Crystal record: C7H8N4Se (P21)

C7H8N4Se was built from C7H8N4S (P21) by replacing S by Se.

How was it computed?
Our DFT code relaxed the cell in r2SCAN+D3(BJ), with our DFT code's soft PAW datasets, plane waves to 500 eV, Gaussian smearing of 0.02 eV. A copy was also relaxed with the hybrid HSE06+D3(BJ) (our DFT code).

Computing times, on virtual CPUs of a shared AMD EPYC server
Method | k-points | One run
r2SCAN+D3(BJ) (our DFT code) | 5×4×1 | 1.8 min on 1 CPU
r2SCAN+rVV10 (VASP) | 5×4×1 | not given
rMGGAC (VASP) | 5×4×1 | not given
DSH (our DFT code) | 3×2×1 | 2.4 min on 1 CPU
HSE06+D3(BJ) (our DFT code) | 4×3×1 | 1.8 min on 2 CPUs
One run is the wall time to compute the 40-atom cell from scratch, at fixed geometry with those k-points, plus any analysis of its bands, orbitals and charges, which differs between methods. One run of DSH (our DFT code) leaves out the run for its permittivity. Semilocal runs correct the energies, forces and stresses of HSE06+D3(BJ) (our DFT code) for a coarse k-mesh, and a single run's time leaves them out.

The formation energy's elemental references include diamond-cubic C. HSE06+D3(BJ) (our DFT code): In tests on layered crystals, this functional made a layer's own lattice about 1% too small, and put the layers about 3% too close. The HSE06+D3(BJ) k-mesh is coarse, which can put its gap about 0.05 eV off.

What does the calculation predict?
Property | r2SCAN+D3(BJ) | HSE06+D3(BJ)
Band gap (eV) | 2.41 | 3.19
Formation energy (eV/atom) | −0.034 | −0.016
Volume per atom (Å³) | 10.32 | 10.45
Bulk modulus (GPa) | 11 | n/a

In r2SCAN+D3(BJ) the gap is indirect; the valence edge is mainly Se p; the conduction edge is mainly C p and N p. The hybrid DSH in our DFT code disagrees on the band gap, giving 4.52 eV.

What is known of its stability?
At 0 K, rVV10 in our DFT code finds no imaginary vibration at the zone centre.

Where are the atoms?
data_C7H8N4Se
_symmetry_space_group_name_H-M 'P21'
_symmetry_Int_Tables_number 4
_cell_length_a 4.33
_cell_length_b 5.5
_cell_length_c 17.336
_cell_angle_alpha 90
_cell_angle_beta 91.38
_cell_angle_gamma 90
loop_
_atom_site_label
_atom_site_fract_x
_atom_site_fract_y
_atom_site_fract_z
H1 0.2806 0.4609 0.2548
H2 0.2041 0.2035 0.3731
H3 0.7888 0.2306 0.1357
H4 0.4163 0.1608 0.0993
H5 0.1959 0.5575 0.0008
H6 0.6331 0.7883 0.0341
H7 0.0058 0.8719 0.0676
H8 0.0288 0.9008 0.4492
C1 0.2686 0.2218 0.627
C2 0.3753 0.2452 0.7041
C3 0.4186 0.6212 0.2451
C4 0.264 0.441 0.748
C5 0.0364 0.0798 0.3469
C6 0.64 0.0826 0.1157
C7 0.2201 0.4421 0.9502
N1 0.0598 0.3985 0.6063
N2 0.9436 0.11 0.2752
N3 0.4032 0.4262 0.818
N4 0.4038 0.7307 0.1771
Se1 0.6111 0.4892 0.4415